PtSi2C2Sn (P3m1)

PtSi2C2Sn was modelled from GeSi2C2Sn (P3m1; itself made from SiC by substitution) by replacing Ge by Pt.

How was it computed?
rev-vdW-DF2: plane-wave DFT (VASP), gave the structure

Computing times, on virtual CPUs of a shared server
Method | k-points | One run
rev-vdW-DF2 (VASP) | 14×14×4 | 2.2 min on 1 CPU
One run is the wall time to compute the 6-atom cell from scratch, at fixed geometry with those k-points, plus any analysis of its bands, orbitals and charges, which differs between methods.

The formation energy's elemental references include diamond-cubic C.

Where are the atoms?
The crystal is trigonal (P3m1). Its primitive cell in POSCAR format:
PtSi2C2Sn
1.0
3.1018 0 0
-1.5509 2.6862 0
0 0 9.8714
C Si Pt Sn
2 2 1 1
Direct
0.6667 0.3333 0.6338
0.3333 0.6667 0.3815
0 0 0.6997
0.6667 0.3333 0.4417
0 0 0.9391
0.3333 0.6667 0.1542

What does the calculation predict?
Method | Formation energy (eV/atom) | Volume per atom (Å³)
rev-vdW-DF2 | −0.056 | 13.71

It has no band gap in rev-vdW-DF2.